Relaxed structures: ZrRhP

In ZrRhP, every Zr atom was replaced by Ti or Hf. Each began in the structure of ZrRhP, and the atoms and the lattice relaxed within its symmetry.

ZrRhP (Pnma), relaxed in r2SCAN:
{"group": "Pnma", "cell": {"a": 6.518, "b": 3.799, "c": 7.405}, "sites": [["P", "4c", 0.2397, 0.75, 0.622], ["Rh", "4c", 0.1436, 0.25, 0.4375], ["Zr", "4c", 0.0266, 0.25, 0.8192]]}

ZrRhP (Pnma), relaxed in PBEsol:
{"group": "Pnma", "cell": {"a": 6.456, "b": 3.775, "c": 7.362}, "sites": [["P", "4c", 0.2382, 0.75, 0.6225], ["Rh", "4c", 0.1432, 0.25, 0.4381], ["Zr", "4c", 0.0265, 0.25, 0.8201]]}

ZrRhP (Pnma), relaxed in HSE06:
{"group": "Pnma", "cell": {"a": 6.49, "b": 3.783, "c": 7.36}, "sites": [["P", "4c", 0.2403, 0.75, 0.6215], ["Rh", "4c", 0.1436, 0.25, 0.4374], ["Zr", "4c", 0.0262, 0.25, 0.8185]]}

ZrRhP (Pnma), relaxed in HSEsol:
{"group": "Pnma", "cell": {"a": 6.443, "b": 3.762, "c": 7.313}, "sites": [["P", "4c", 0.2395, 0.75, 0.6215], ["Rh", "4c", 0.1431, 0.25, 0.4375], ["Zr", "4c", 0.0258, 0.25, 0.8188]]}

TiRhP (Pnma), relaxed in PBEsol:
{"group": "Pnma", "cell": {"a": 6.177, "b": 3.661, "c": 7.127}, "sites": [["P", "4c", 0.2446, 0.75, 0.624], ["Rh", "4c", 0.1455, 0.25, 0.4364], ["Ti", "4c", 0.0286, 0.25, 0.8241]]}

TiRhP (Pnma), relaxed in HSE06:
{"group": "Pnma", "cell": {"a": 6.207, "b": 3.653, "c": 7.118}, "sites": [["P", "4c", 0.2456, 0.75, 0.6234], ["Rh", "4c", 0.1451, 0.25, 0.435], ["Ti", "4c", 0.028, 0.25, 0.8243]]}

TiRhP (Pnma), relaxed in HSEsol:
{"group": "Pnma", "cell": {"a": 6.16, "b": 3.631, "c": 7.072}, "sites": [["P", "4c", 0.2453, 0.75, 0.6235], ["Rh", "4c", 0.1449, 0.25, 0.4353], ["Ti", "4c", 0.0279, 0.25, 0.8242]]}

HfRhP (Pnma), relaxed in PBEsol:
{"group": "Pnma", "cell": {"a": 6.399, "b": 3.752, "c": 7.339}, "sites": [["Hf", "4c", 0.0279, 0.25, 0.8205], ["P", "4c", 0.2414, 0.75, 0.6235], ["Rh", "4c", 0.1439, 0.25, 0.4373]]}

HfRhP (Pnma), relaxed in HSE06:
{"group": "Pnma", "cell": {"a": 6.446, "b": 3.764, "c": 7.345}, "sites": [["Hf", "4c", 0.0277, 0.25, 0.8188], ["P", "4c", 0.2432, 0.75, 0.6225], ["Rh", "4c", 0.1445, 0.25, 0.4366]]}

HfRhP (Pnma), relaxed in HSEsol:
{"group": "Pnma", "cell": {"a": 6.395, "b": 3.741, "c": 7.295}, "sites": [["Hf", "4c", 0.0273, 0.25, 0.8191], ["P", "4c", 0.2423, 0.75, 0.6224], ["Rh", "4c", 0.1439, 0.25, 0.4367]]}

TiRhP (Pnma), held on the lattice of ZrRhP, relaxed in r2SCAN:
{"group": "Pnma", "cell": {"a": 6.518, "b": 3.8, "c": 7.405}, "sites": [["P", "4c", 0.2443, 0.75, 0.6228], ["Rh", "4c", 0.1456, 0.25, 0.4355], ["Ti", "4c", 0.0282, 0.25, 0.824]]}

TiRhP (Pnma), held on the lattice of ZrRhP, relaxed in PBEsol:
{"group": "Pnma", "cell": {"a": 6.456, "b": 3.775, "c": 7.362}, "sites": [["P", "4c", 0.2427, 0.75, 0.6232], ["Rh", "4c", 0.1452, 0.25, 0.4366], ["Ti", "4c", 0.0282, 0.25, 0.8239]]}

TiRhP (Pnma), held on the lattice of ZrRhP, relaxed in HSE06:
{"group": "Pnma", "cell": {"a": 6.49, "b": 3.784, "c": 7.36}, "sites": [["P", "4c", 0.2453, 0.75, 0.6221], ["Rh", "4c", 0.1451, 0.25, 0.4344], ["Ti", "4c", 0.0275, 0.25, 0.8238]]}

TiRhP (Pnma), held on the lattice of ZrRhP, relaxed in HSEsol:
{"group": "Pnma", "cell": {"a": 6.443, "b": 3.762, "c": 7.313}, "sites": [["P", "4c", 0.2445, 0.75, 0.6222], ["Rh", "4c", 0.1445, 0.25, 0.4347], ["Ti", "4c", 0.0272, 0.25, 0.8237]]}
